Relaxed structures from a DFT study of interstitial Cr in SiO2 (P3221)

They can include metastable forms and reference structures, such as a clean host or a free molecule. Learned potentials proposed many of the starting structures, and made any amorphous part.

A periodic cell (CrO48Si24, charge -2, atomic moments summing to 1.9 μB), relaxed in r2SCAN:
73
Lattice="-4.9196 -8.521 0 -9.8392 0 0 0 0 -10.8317" pbc="T T T"
Si -8.52 -6.183 -10.783
O -9.473 -1.772 -10.469
O -12.024 -6.168 -10.263
O -4.662 -1.852 -10.255
O -7.077 -5.904 -10.114
O -2.165 -2.474 -9.755
O -7.163 -2.486 -9.679
Cr -14.371 -8.41 -9.599
O -9.527 -6.699 -9.639
Si -11.041 -6.534 -9.053
Si -3.634 -2.303 -9.106
O -4.614 -6.542 -8.942
Si -6.178 -6.3 -8.813
Si -8.522 -1.946 -8.818
O -9.274 -3.42 -8.466
O -4.097 -3.685 -8.426
O -11.404 -7.914 -8.295
O -6.757 -7.745 -8.3
O -3.598 -1.139 -7.974
O -10.99 -5.356 -7.936
O -6.306 -5.088 -7.729
Si -10.069 -4.177 -7.32
O -7.708 -1.732 -7.301
Si -4.995 -4.272 -7.214
Si -2.75 0.001 -7.228
Si -7.278 -0.191 -7.123
O -8.611 -7.385 -6.588
O -13.314 -7.742 -6.452
O -11.077 -3.185 -6.518
O -5.49 -3.031 -6.363
O -4.067 -5.172 -6.253
O -9.051 -4.818 -6.215
O -1.876 -0.674 -6.043
O -6.168 -0.42 -5.911
Si -13.437 -6.486 -5.465
Si -8.535 -6.173 -5.526
Si -1.299 -2.038 -5.392
Si -5.957 -1.911 -5.332
O -7.042 -6.01 -4.924
O -12.019 -6.162 -4.763
O -9.687 -1.752 -4.766
O -7.186 -2.514 -4.468
O -4.673 -6.863 -4.319
O -9.452 -6.579 -4.281
O -4.702 -1.736 -4.347
O -2.236 -2.549 -4.179
Si -10.925 -6.573 -3.653
Si -6.119 -6.545 -3.701
Si -8.572 -2.244 -3.713
Si -3.615 -2.34 -3.366
O -11.15 -8.07 -3.094
O -6.734 -7.897 -3.053
O -9.055 -3.608 -2.991
O -4.042 -3.753 -2.733
O -8.372 -1.079 -2.624
O -10.898 -5.43 -2.511
O -6.045 -5.427 -2.549
O -3.487 -1.221 -2.213
Si -7.336 -0.01 -1.994
Si -10.009 -4.266 -1.855
Si -7.52 -8.486 -1.765
O -12.987 -7.144 -1.676
Si -5.094 -4.43 -1.689
O -11.016 -3.149 -1.264
O -8.403 -7.323 -1.098
O -6.062 -3.262 -1.125
O -6.567 -0.703 -0.758
O -9.078 -4.856 -0.678
O -1.602 -0.569 -0.659
O -4.32 -5.188 -0.523
Si -13.479 -6.685 -0.129
Si -10.975 -2.026 -0.096
Si -6.162 -2.083 -0.009

A periodic cell (CrO48Si24, atomic moments summing to 3.4 μB), relaxed in r2SCAN:
73
Lattice="-4.9196 -8.521 0 -9.8392 0 0 0 0 -10.8317" pbc="T T T"
Si -10.667 -2.524 -10.699
O -4.551 -1.827 -10.29
O -9.408 -3.521 -10.219
O -12.102 -5.823 -10.072
O -7.274 -5.583 -10.115
O -9.634 -6.707 -9.823
O -4.811 -6.551 -9.806
Cr -9.89 -0.299 -9.794
O -2.112 -2.705 -9.692
O -7.063 -2.373 -9.701
Si -8.637 -2.389 -9.221
Si -6.234 -6.192 -9.053
Si -3.547 -2.305 -9.121
Si -10.96 -6.297 -9.018
O -6.671 -7.688 -8.548
O -4.158 -3.606 -8.386
O -8.573 -0.782 -8.358
O -11.485 -7.608 -8.247
O -10.649 -5.129 -7.972
O -3.452 -1.101 -8.035
O -6.062 -5.241 -7.782
O -8.671 -3.265 -7.823
Si -12.583 -8.387 -7.366
Si -7.526 -8.441 -7.361
Si -5.045 -4.141 -7.157
Si -9.796 -4.113 -7.061
O -13.667 -7.354 -6.735
O -8.49 -7.36 -6.661
O -10.874 -3.09 -6.434
O -5.842 -2.963 -6.446
O -1.58 -0.512 -6.269
O -6.876 -0.628 -6.183
O -4.115 -4.844 -6.049
O -9.038 -4.921 -5.882
Si -3.674 -6.296 -5.521
Si -8.535 -6.36 -5.381
Si -6.173 -1.826 -5.364
Si -1.189 -1.844 -5.437
O -11.954 -6.288 -5.123
O -7.072 -6.275 -4.715
O -9.654 -1.521 -4.654
O -4.821 -1.379 -4.573
O -2.35 -2.247 -4.407
O -9.558 -6.92 -4.264
O -7.198 -2.392 -4.258
O -4.55 -6.734 -4.235
Si -11.075 -6.611 -3.813
Si -8.636 -2.164 -3.572
Si -3.71 -2.051 -3.584
Si -6.008 -6.599 -3.549
O -9.176 -3.593 -3.09
O -4.27 -3.486 -3.094
O -11.657 -7.9 -3.043
O -11.182 -5.323 -2.86
O -6.349 -7.974 -2.776
O -6.005 -5.385 -2.481
O -8.499 -1.157 -2.303
O -3.362 -1.157 -2.275
Si -10.12 -4.404 -2.064
Si -5.115 -4.171 -1.904
Si -12.454 -8.494 -1.777
Si -2.262 -0.187 -1.591
O -9.139 -5.423 -1.281
O -11.025 -3.363 -1.245
O -6.077 -3.083 -1.211
O -13.348 -7.345 -1.047
O -4.098 -4.759 -0.784
O -7.94 -7.635 -0.686
O -6.483 -0.54 -0.694
O -1.21 -0.931 -0.56
Si -8.531 -6.271 -0.075
Si -3.626 -6.085 -0.031
Si -6.05 -1.96 -0.039

A periodic cell (CrO48Si24, charge -2, atomic moments summing to 3.2 μB), relaxed in r2SCAN:
73
Lattice="-4.9196 -8.521 0 -9.8392 0 0 0 0 -10.8317" pbc="T T T"
Si -6.088 -1.947 -10.809
O -7.381 -5.717 -10.158
O -4.59 -1.776 -10.216
O -12.196 -5.941 -9.988
O -4.912 -6.629 -9.862
Cr -9.862 -0.354 -9.931
O -9.708 -6.756 -9.659
O -2.136 -2.684 -9.749
O -7.035 -2.468 -9.639
Si -6.316 -6.265 -9.092
Si -3.536 -2.312 -9.116
Si -8.547 -2.034 -9.003
Si -11.106 -6.487 -8.92
O -6.709 -7.729 -8.502
O -9.1 -3.566 -8.505
O -4.134 -3.639 -8.389
O -11.606 -7.868 -8.267
O -3.451 -1.155 -7.956
O -6.111 -5.24 -7.878
O -10.923 -5.362 -7.784
O -8.106 -1.529 -7.418
Si -7.52 -8.487 -7.3
Si -9.922 -4.178 -7.292
Si -5.066 -4.194 -7.207
Si -7.507 -0.093 -7.078
O -8.453 -7.372 -6.603
O -10.835 -3.067 -6.552
O -13.543 -7.554 -6.539
O -5.83 -3.005 -6.463
O -8.941 -4.828 -6.167
O -1.588 -0.546 -6.183
O -4.167 -4.989 -6.131
O -6.429 -0.425 -5.898
Si -8.508 -6.209 -5.47
Si -13.507 -6.362 -5.447
Si -10.914 -1.903 -5.45
Si -5.988 -1.867 -5.324
O -12.004 -6.199 -4.941
O -7.041 -5.996 -4.821
O -9.503 -1.591 -4.747
O -4.549 -1.607 -4.655
O -9.516 -6.671 -4.312
O -2.12 -2.384 -4.321
O -4.629 -6.731 -4.196
O -7.046 -2.411 -4.233
Si -10.981 -6.355 -3.688
Si -6.103 -6.464 -3.592
Si -3.524 -2.223 -3.565
Si -8.51 -2.149 -3.581
O -4.156 -3.619 -3.057
O -9.08 -3.499 -2.972
O -6.691 -7.797 -2.925
O -11.057 -5.014 -2.872
O -11.383 -7.678 -2.836
O -6.031 -5.32 -2.453
O -8.367 -0.947 -2.506
O -3.436 -1.187 -2.344
Si -5.094 -4.145 -1.855
Si -12.364 -8.38 -1.774
Si -10.101 -4.092 -1.77
Si -2.426 -0.115 -1.694
O -11.469 -3.226 -1.336
O -9.429 -5.53 -1.173
O -6.011 -2.982 -1.239
O -13.356 -7.254 -1.135
O -1.252 -0.759 -0.817
O -8.22 -7.728 -0.713
O -4.187 -4.744 -0.657
O -6.554 -0.52 -0.604
O -9.34 -3.204 -0.473
Si -10.73 -2.348 -0.059
Si -8.712 -6.358 -0.042
Si -3.693 -6.116 -0.008

A periodic cell (CrO108Si54, charge +2, atomic moments summing to 3.5 μB), relaxed in r2SCAN:
163
Lattice="7.3794 -4.2605 -10.8317 0 8.521 -10.8317 7.3794 4.2605 10.8317" pbc="T T T"
Cr 7.648 4.258 -20.758
O 8.737 5.461 -17.468
O 5.77 3.692 -16.946
Si 6.236 2.303 -16.264
O 7.707 2.551 -15.653
O 7.698 6.013 -15.096
Si 8.676 2.021 -14.469
Si 6.239 6.249 -14.446
Si 11.168 6.233 -14.424
O 8.084 0.634 -13.898
O 5.712 4.854 -13.831
O 10.623 4.853 -13.801
O 8.744 3.102 -13.272
O 6.294 7.354 -13.267
O 11.275 7.322 -13.214
Si 7.202 0.02 -12.706
Si 4.788 4.234 -12.659
Si 9.681 4.249 -12.63
O 6.292 1.119 -11.98
O 3.855 5.391 -12.02
O 8.748 5.401 -11.998
O 8.246 -0.592 -11.607
O 5.717 3.629 -11.484
O 10.62 3.645 -11.46
O 8.153 7.895 -11.451
O 13.196 7.827 -11.412
O 3.231 7.857 -11.414
Si 6.237 2.255 -10.825
Si 3.827 6.469 -10.831
Si 8.687 6.511 -10.826
O 7.704 2.482 -10.196
O 5.264 6.721 -10.177
O 10.163 6.747 -10.205
O 10.163 1.749 -9.661
O 5.244 1.753 -9.655
O 2.814 5.945 -9.661
O 12.58 5.874 -9.708
O 7.665 -2.302 -9.639
O 7.721 6 -9.636
Si 6.153 -2.053 -8.951
Si 3.779 1.994 -9.024
Si 8.704 1.995 -9.023
Si 1.379 6.123 -9.01
Si 6.263 6.232 -8.993
Si 11.138 6.225 -9.036
O 8.168 0.603 -8.385
O 8.156 9.14 -8.402
O 3.231 9.179 -8.44
O 13.199 9.21 -8.44
O 5.732 4.854 -8.346
O 10.627 4.877 -8.347
O 1.28 7.55 -8.157
O 11.333 7.411 -7.956
O 3.839 3.104 -7.853
O 6.29 7.375 -7.851
O 8.765 3.095 -7.845
O 6.257 -1.048 -7.739
Si 2.285 8.577 -7.281
Si 12.205 8.562 -7.262
Si 7.26 0.089 -7.15
Si 4.762 4.249 -7.202
Si 9.684 4.247 -7.195
Si 7.227 8.531 -7.227
O 6.316 1.233 -6.555
O 11.208 1.153 -6.571
O 3.795 5.404 -6.619
O 8.743 5.406 -6.599
O 13.671 5.443 -6.602
O 6.296 9.685 -6.588
O 11.276 9.716 -6.641
O 3.242 -0.598 -6.053
O 3.12 7.834 -6.145
O 8.171 7.919 -6.067
O 8.191 -0.568 -6.01
O 0.701 3.62 -5.955
O 10.62 3.647 -6.02
O 5.639 3.675 -5.972
Si 3.788 -1.977 -5.43
Si 8.703 -1.976 -5.406
Si 1.295 2.234 -5.384
Si 11.136 2.254 -5.391
Si 3.734 6.506 -5.445
Si 8.676 6.524 -5.437
Si 6.196 2.299 -5.347
O 5.245 -1.751 -4.782
O 10.167 -1.781 -4.761
O 2.756 2.501 -4.762
O 5.191 6.791 -4.813
O 10.134 6.765 -4.793
O 12.605 2.443 -4.744
O 7.655 2.522 -4.716
O 2.758 6.017 -4.259
O 7.658 5.993 -4.304
O 12.606 6.07 -4.279
O 10.167 10.296 -4.261
O 5.189 1.723 -4.21
O 10.133 1.75 -4.23
O 5.245 10.266 -4.241
Si 6.197 6.217 -3.675
Si 3.734 2.011 -3.577
Si 8.675 1.992 -3.584
Si 13.615 1.952 -3.59
Si 11.137 6.261 -3.632
Si 8.704 10.492 -3.616
O 8.173 0.597 -2.953
O 5.643 4.84 -3.048
O 10.623 4.868 -3.002
O 8.194 9.083 -3.012
O 13.15 0.564 -2.904
O 3.119 0.684 -2.874
O 6.316 7.286 -2.469
O 11.209 7.362 -2.453
O 3.795 3.114 -2.404
O 8.743 3.111 -2.423
O 13.668 3.075 -2.423
O 8.738 11.576 -2.386
Si 7.261 8.428 -1.872
Si 7.226 -0.015 -1.795
Si 12.203 -0.046 -1.759
Si 4.763 4.268 -1.819
Si 9.685 4.269 -1.828
Si 2.285 -0.061 -1.74
O 6.261 9.567 -1.284
O 6.29 1.142 -1.172
O 3.84 5.415 -1.17
O 8.767 5.422 -1.178
O 11.329 1.104 -1.066
O 1.28 0.964 -0.862
O 10.626 3.638 -0.674
O 5.73 3.661 -0.674
O 8.167 7.913 -0.637
Si 6.153 10.569 -0.071
Si 6.262 2.283 -0.029
Si 11.137 2.29 0.015
Si 1.378 2.392 -0.01
Si 3.779 6.523 0.003
Si 8.704 6.521 0.001
O 7.72 2.513 0.613
O 2.814 2.571 0.638
O 5.243 6.762 0.634
O 10.163 6.767 0.638
O 7.664 10.818 0.62
O 12.581 2.638 0.685
O 5.263 1.792 1.154
O 10.164 1.769 1.184
O 7.704 6.033 1.174
Si 3.827 2.046 1.809
Si 8.687 2.005 1.805
Si 6.238 6.261 1.803
O 10.621 4.872 2.439
O 5.72 4.886 2.464
O 8.25 9.105 2.585
O 3.855 3.126 2.996
O 8.747 3.116 2.976
O 6.291 7.399 2.957
Si 4.788 4.282 3.637
Si 9.681 4.267 3.607
Si 7.202 8.496 3.683
O 8.744 5.415 4.25
O 5.71 3.661 4.81
Si 6.239 2.266 5.425
O 7.698 2.503 6.075
O 7.707 5.964 6.632

A periodic cell (CrO108Si54, atomic moments summing to 3.3 μB), relaxed in r2SCAN:
163
Lattice="7.3794 -4.2605 -10.8317 0 8.521 -10.8317 7.3794 4.2605 10.8317" pbc="T T T"
O 8.702 5.347 -17.344
O 5.661 3.601 -16.877
Si 6.207 2.22 -16.252
O 7.675 2.465 -15.631
O 7.672 5.993 -15.071
Si 8.673 1.968 -14.461
Si 11.143 6.243 -14.428
Si 6.217 6.272 -14.449
O 8.15 0.592 -13.803
O 10.643 4.842 -13.804
O 5.698 4.906 -13.768
O 8.745 3.099 -13.308
O 6.342 7.438 -13.344
O 11.199 7.354 -13.255
Si 9.691 4.229 -12.653
Si 7.248 -0.004 -12.602
Si 4.786 4.215 -12.637
O 6.321 1.154 -11.976
O 3.828 5.333 -11.972
O 8.768 5.396 -12.026
O 8.169 7.923 -11.551
O 5.719 3.636 -11.453
O 10.605 3.592 -11.487
O 3.231 7.837 -11.454
O 13.123 7.911 -11.529
O 8.186 -0.587 -11.428
Si 8.694 6.55 -10.9
Si 8.704 -1.963 -10.773
Si 6.243 2.254 -10.799
Si 3.707 6.435 -10.827
O 10.131 6.805 -10.223
O 7.688 2.519 -10.133
O 5.167 6.766 -10.116
O 7.68 -2.52 -9.651
O 5.221 1.739 -9.66
O 10.154 1.732 -9.666
O 7.674 6.036 -9.738
O 12.582 6.06 -9.691
Cr 5.237 8.835 -9.685
O 2.74 5.947 -9.646
Si 11.119 6.28 -9.058
Si 6.217 -2.286 -9.012
Si 3.757 1.968 -9.023
Si 8.711 1.974 -9
Si 1.279 6.231 -9.009
Si 6.268 6.196 -9.005
O 10.568 4.888 -8.459
O 8.162 0.585 -8.398
O 5.747 4.823 -8.38
O 8.162 9.126 -8.369
O 13.069 9.118 -8.357
O 3.196 9.277 -8.295
O 6.281 -1.162 -7.854
O 3.848 3.094 -7.863
O 1.406 7.372 -7.876
O 6.288 7.383 -7.885
O 11.176 7.366 -7.864
O 8.822 3.058 -7.8
Si 7.229 -0.021 -7.226
Si 4.79 4.217 -7.205
Si 9.703 4.286 -7.234
Si 2.292 8.519 -7.177
Si 7.254 8.52 -7.188
Si 12.115 8.5 -7.206
O 6.309 1.141 -6.6
O 11.349 1.379 -6.566
O 3.865 5.392 -6.609
O 8.709 5.405 -6.622
O 13.641 5.365 -6.586
O 11.175 9.634 -6.552
O 6.301 9.626 -6.518
O 3.193 -0.642 -6.062
O 8.153 -0.646 -6.06
O 3.278 7.875 -6.068
O 0.766 3.608 -6.043
O 5.733 3.625 -6.037
O 10.698 3.835 -6.04
O 8.161 7.868 -6.032
Si 3.734 -2.009 -5.406
Si 8.673 -2.012 -5.391
Si 1.291 2.219 -5.412
Si 6.255 2.228 -5.406
Si 11.257 2.466 -5.397
Si 3.777 6.483 -5.416
Si 8.681 6.476 -5.406
O 5.201 -1.777 -4.78
O 10.14 -1.793 -4.762
O 2.771 2.423 -4.816
O 7.716 2.433 -4.761
O 5.229 6.678 -4.751
O 10.145 6.699 -4.773
O 12.712 2.692 -4.742
O 5.222 1.71 -4.285
O 10.264 1.913 -4.267
O 2.746 5.98 -4.284
O 7.689 5.965 -4.239
O 12.613 5.969 -4.238
O 5.229 10.286 -4.225
O 10.125 10.3 -4.217
Si 3.773 1.96 -3.633
Si 8.784 1.957 -3.64
Si 13.624 2.029 -3.581
Si 6.233 6.191 -3.576
Si 11.151 6.203 -3.607
Si 8.659 10.545 -3.591
O 8.473 0.437 -3.155
O 3.269 0.58 -2.952
O 13.004 0.645 -3.029
O 8.146 9.153 -2.958
O 5.747 4.819 -2.897
O 10.637 4.831 -2.949
O 3.799 3.111 -2.509
O 11.238 7.338 -2.456
O 6.296 7.355 -2.455
O 8.804 3.041 -2.441
O 13.706 3.071 -2.35
O 8.723 11.66 -2.415
Si 7.396 0.038 -2.002
Si 2.317 0.002 -1.786
Si 12.131 0.004 -1.825
Si 4.774 4.168 -1.766
Si 9.691 4.209 -1.79
Si 7.221 8.499 -1.802
O 6.679 1.428 -1.684
O 3.844 5.349 -1.159
O 8.754 5.372 -1.177
O 6.287 9.641 -1.152
O 11.201 1.128 -1.148
O 1.461 1.178 -1.101
O 5.595 3.461 -0.592
O 10.625 3.633 -0.603
O 8.162 7.871 -0.647
Si 6.257 2.002 -0.163
Si 11.135 2.238 0.024
Si 3.772 6.476 -0.011
Si 8.675 6.48 -0.005
Si 6.224 10.789 -0.02
O 7.696 2.442 0.557
O 5.23 6.746 0.624
O 10.133 6.732 0.647
O 7.679 11.007 0.649
O 12.603 2.467 0.65
O 2.739 2.613 0.755
O 10.147 1.733 1.195
O 7.673 5.978 1.158
O 5.211 2.136 1.747
Si 8.648 1.988 1.758
Si 6.21 6.214 1.795
Si 3.647 2.267 2.043
O 5.646 4.853 2.442
O 10.604 4.859 2.463
O 8.141 9.12 2.474
O 8.708 3.104 2.934
O 6.29 7.336 2.961
O 3.492 3.388 3.193
Si 9.639 4.231 3.599
Si 7.205 8.477 3.624
Si 4.713 4.355 3.662
O 8.691 5.366 4.248
O 5.637 3.628 4.773
Si 6.208 2.272 5.428
O 7.667 2.538 6.07
O 7.705 5.998 6.627

A periodic cell (CrO108Si54, charge -2, atomic moments summing to 3.2 μB), relaxed in r2SCAN:
163
Lattice="7.3794 -4.2605 -10.8317 0 8.521 -10.8317 7.3794 4.2605 10.8317" pbc="T T T"
O 8.901 5.405 -17.3
O 5.797 3.656 -16.982
Si 6.264 2.286 -16.276
O 7.718 2.478 -15.606
O 10.27 6.594 -15.46
O 7.717 6.056 -15.051
Si 8.809 1.986 -14.515
Si 11.323 6.111 -14.361
Si 6.255 6.248 -14.398
O 8.536 0.46 -14.029
O 10.855 4.741 -13.664
O 5.776 4.875 -13.704
O 8.893 3.09 -13.338
O 6.308 7.406 -13.268
O 11.425 7.25 -13.243
Si 7.429 0.117 -12.873
O 6.848 1.584 -12.602
Si 4.807 4.207 -12.574
Si 9.764 4.203 -12.597
O 8.84 5.416 -12.058
O 3.849 5.371 -11.968
O 8.156 -0.59 -11.613
O 3.203 7.866 -11.46
O 8.175 7.889 -11.484
O 5.63 3.503 -11.4
O 13.077 7.969 -11.384
O 10.558 3.597 -11.33
Si 6.214 1.948 -11.087
Si 8.703 6.499 -10.861
Si 8.583 -1.936 -10.82
Si 3.76 6.496 -10.82
Si 13.614 6.586 -10.763
Si 11.074 2.189 -10.741
O 7.612 2.351 -10.213
O 5.221 6.76 -10.187
O 10.137 6.756 -10.174
Cr 5.305 0.005 -9.901
O 7.676 5.956 -9.735
O 7.621 -2.359 -9.625
O 10.083 1.662 -9.591
O 2.767 6.016 -9.639
O 12.597 6.018 -9.64
Si 6.224 6.174 -9.061
Si 8.574 1.934 -9.015
Si 1.331 6.265 -8.955
Si 11.14 6.281 -8.998
O 5.137 1.695 -8.871
Si 6.218 -1.94 -8.765
Si 3.609 2.061 -8.799
O 5.671 4.792 -8.453
O 8.172 9.032 -8.457
O 3.165 9.182 -8.499
O 12.978 9.3 -8.453
O 10.596 4.911 -8.348
O 8.155 0.592 -8.215
O 8.694 3.137 -7.921
O 6.333 7.271 -7.868
O 11.23 7.412 -7.856
O 3.481 3.331 -7.782
O 1.454 7.354 -7.763
Si 4.721 4.228 -7.267
Si 7.248 8.45 -7.265
Si 12.187 8.585 -7.264
O 6.863 -1.602 -7.238
Si 9.632 4.242 -7.239
Si 2.387 8.562 -7.227
Si 7.437 -0.133 -6.956
O 6.333 9.632 -6.655
O 13.699 5.379 -6.563
O 4.049 5.503 -6.562
O 11.204 1.108 -6.54
O 8.696 5.367 -6.549
O 11.209 9.617 -6.489
O 6.303 0.84 -6.347
O 5.628 3.437 -6.194
O 3.49 8.016 -6.179
O 10.579 3.61 -6.089
O 8.162 7.88 -6.059
O 3.223 -0.648 -6.036
O 0.75 3.532 -6.047
O 8.559 -0.473 -5.814
Si 3.946 6.654 -5.461
Si 3.776 -2.014 -5.368
Si 6.184 2.142 -5.43
Si 11.122 2.256 -5.409
Si 8.685 6.504 -5.401
Si 8.815 -1.994 -5.312
Si 1.235 2.18 -5.317
O 7.663 2.485 -4.879
O 2.741 2.403 -4.778
O 12.598 2.485 -4.808
O 10.155 6.744 -4.808
O 5.217 -1.781 -4.698
O 5.365 6.912 -4.743
O 2.886 6.185 -4.361
O 12.6 6.063 -4.313
O 5.219 1.779 -4.181
O 10.129 1.834 -4.205
O 7.731 6.044 -4.175
O 5.366 10.118 -4.243
O 10.161 10.295 -4.181
Si 8.628 2.068 -3.66
Si 3.743 1.99 -3.58
Si 13.549 2.109 -3.553
Si 11.163 6.278 -3.629
Si 8.689 10.527 -3.589
Si 6.271 6.324 -3.546
O 10.63 4.903 -2.965
O 5.647 4.954 -2.975
O 3.219 0.631 -2.895
O 8.14 0.716 -2.93
O 8.17 9.149 -2.93
O 12.977 0.811 -2.805
O 8.561 3.312 -2.632
O 13.66 3.399 -2.615
O 3.814 3.145 -2.454
O 11.209 7.423 -2.502
O 8.696 11.667 -2.443
O 6.339 7.393 -2.337
Si 9.566 4.328 -1.885
Si 2.255 0.01 -1.754
Si 7.235 0.025 -1.789
Si 4.746 4.284 -1.806
Si 12.102 0.008 -1.717
Si 7.258 8.572 -1.727
O 10.873 0.898 -1.169
O 8.732 5.537 -1.22
O 1.319 1.128 -1.091
O 6.286 1.138 -1.117
O 3.79 5.384 -1.124
O 6.336 9.742 -1.116
O 10.27 3.499 -0.723
O 5.737 3.666 -0.683
O 8.188 7.987 -0.543
Si 11.011 2.169 -0.156
Si 6.221 2.289 0.01
O 12.547 2.496 -0.024
Si 8.715 6.566 0.031
O 2.711 2.596 0.588
O 7.668 2.495 0.689
O 5.171 6.671 0.698
O 10.175 6.748 0.672
O 7.683 11.06 0.746
O 5.17 1.833 1.141
O 7.67 6.019 1.146
O 10.161 1.78 1.19
Si 3.692 2.064 1.745
Si 8.693 1.942 1.821
Si 6.226 6.222 1.829
O 5.746 4.845 2.524
O 8.19 9.132 2.499
O 10.181 5.011 2.551
O 3.794 3.13 2.957
O 6.287 7.377 2.954
O 8.686 2.957 3.082
Si 4.753 4.224 3.645
Si 7.239 8.485 3.633
Si 9.519 4.178 3.733
O 8.525 5.193 4.496
O 5.643 3.549 4.816
Si 6.27 2.179 5.387
O 7.73 2.46 6.018
O 7.654 6.038 6.744

A periodic cell (CrO108Si54, charge -3, atomic moments summing to 1 μB), relaxed in r2SCAN:
163
Lattice="7.3794 -4.2605 -10.8317 0 8.521 -10.8317 7.3794 4.2605 10.8317" pbc="T T T"
O 8.823 5.407 -17.417
O 5.821 3.606 -17.003
Si 6.311 2.264 -16.252
O 7.723 2.609 -15.546
O 7.707 6.06 -15.083
Si 8.67 1.96 -14.407
Si 11.129 6.233 -14.434
Si 6.238 6.274 -14.443
O 8.01 0.615 -13.845
O 10.581 4.83 -13.85
O 5.729 4.871 -13.834
O 8.803 3.025 -13.188
O 11.162 7.285 -13.213
O 6.259 7.351 -13.239
Si 7.042 0.021 -12.678
Si 9.723 4.216 -12.625
Si 4.751 4.349 -12.646
O 6.191 1.259 -12.066
O 3.85 5.539 -12.07
O 8.776 5.353 -11.976
O 7.933 -0.694 -11.558
O 13.093 7.894 -11.564
O 5.667 3.734 -11.454
O 10.734 3.671 -11.486
O 8.073 7.819 -11.383
O 3.582 8.116 -11.256
Si 6.208 2.329 -10.875
Si 8.69 6.455 -10.796
Si 3.848 6.641 -10.846
O 7.711 2.493 -10.318
O 5.338 6.524 -10.176
O 10.161 6.764 -10.215
O 7.733 -2.702 -10.021
O 12.624 6.019 -9.755
O 5.276 1.819 -9.655
O 2.813 6.03 -9.733
O 10.171 1.889 -9.63
O 7.781 5.889 -9.585
Si 6.394 -2.326 -9.235
Si 3.775 2.013 -9.084
Si 8.67 2.098 -9.084
Si 1.381 6.284 -9.053
Si 11.195 6.277 -9.072
Si 6.301 6.147 -8.966
O 13.17 9.143 -8.482
O 10.66 4.918 -8.382
O 8.196 0.77 -8.328
O 3.465 9.159 -8.265
O 8.24 9.168 -8.313
O 5.809 4.815 -8.204
O 6.532 -1.201 -8.068
O 3.763 3.183 -7.981
O 8.608 3.32 -8.033
O 1.487 7.432 -7.913
O 6.375 7.353 -7.889
O 11.285 7.41 -7.927
Si 7.259 -0.01 -7.274
Si 9.592 4.357 -7.304
Si 12.259 8.536 -7.299
Si 4.703 4.213 -7.184
Si 2.422 8.539 -7.214
Si 7.223 8.544 -7.22
O 8.732 5.555 -6.658
O 6.213 1.01 -6.587
O 11.26 1.189 -6.627
O 3.811 5.414 -6.589
O 6.195 9.62 -6.601
O 11.329 9.641 -6.59
O 13.862 5.326 -6.471
O 3.359 -0.641 -6.193
O 8.182 -0.623 -6.094
O 1.12 3.583 -6.07
O 10.347 3.606 -6.111
O 5.471 3.46 -5.991
O 3.25 7.88 -5.98
O 8.125 7.978 -5.995
Si 3.813 -1.987 -5.458
Si 10.914 2.245 -5.459
Si 8.71 -1.991 -5.434
Si 5.973 2.061 -5.361
Si 3.747 6.471 -5.373
Si 8.688 6.589 -5.415
Si 1.338 2.065 -5.165
O 7.691 10.841 -4.866
O 5.264 -1.741 -4.791
O 10.156 -1.739 -4.768
O 10.159 6.789 -4.791
O 7.381 2.418 -4.651
O 5.222 6.644 -4.737
O 12.143 2.692 -4.585
O 9.815 1.563 -4.495
O 2.734 2.674 -4.498
O 4.983 1.469 -4.256
O 7.717 6.013 -4.26
O 12.618 6.107 -4.279
O 10.171 10.318 -4.31
O 2.756 5.974 -4.202
O 5.213 10.273 -4.235
Si 8.521 1.938 -3.628
Si 13.322 2.142 -3.601
Si 6.267 6.229 -3.579
Si 11.17 6.316 -3.614
Si 8.703 10.512 -3.644
Si 3.609 1.855 -3.361
O 12.721 0.683 -3.138
O 10.648 4.944 -2.952
O 8.27 9.068 -3.018
O 8.094 0.609 -2.828
O 5.855 4.872 -2.833
Si 1.558 0.459 -2.566
O 8.814 3.115 -2.566
O 13.311 3.287 -2.451
O 6.317 7.413 -2.483
O 11.208 7.445 -2.457
O 8.627 11.573 -2.454
O 4.064 3.093 -2.279
Si 7.301 8.527 -1.854
Si 12.081 -0.014 -1.838
Si 9.71 4.238 -1.845
Si 7.144 -0.032 -1.694
Si 4.943 4.248 -1.645
Cr 3.166 1.291 -1.19
O 8.731 5.348 -1.196
O 6.377 9.678 -1.215
O 11.127 1.053 -1.084
O 6.243 1.117 -1.009
O 4.014 5.419 -1.029
Si 1.039 1.943 -0.702
O 10.601 3.585 -0.664
O 8.19 7.87 -0.677
O 5.92 3.672 -0.482
Si 6.282 10.804 -0.059
Si 11.182 2.237 0.014
Si 8.71 6.486 -0.048
Si 6.382 2.257 0.147
Si 3.866 6.579 0.073
O 3.384 2.375 0.454
O 7.944 2.408 0.541
O 12.675 2.498 0.538
O 10.202 6.708 0.516
O 7.699 11.031 0.655
O 5.287 6.862 0.772
O 7.743 6.013 1.15
O 10.308 1.78 1.302
O 5.642 1.8 1.512
Si 4.025 1.975 1.825
Si 8.806 2.001 1.848
Si 6.33 6.296 1.882
O 10.647 4.888 2.38
O 5.785 4.902 2.478
O 8.259 9.182 2.473
O 3.881 3.147 2.961
O 8.761 3.17 2.952
O 6.479 7.373 3.053
Si 4.813 4.28 3.611
Si 9.722 4.312 3.594
Si 7.489 8.464 3.723
O 8.852 5.475 4.224
O 5.708 3.627 4.793
Si 6.204 2.219 5.4
O 7.187 6.497 6.268
O 8.878 4.846 6.617
O 7.517 5.467 8.897
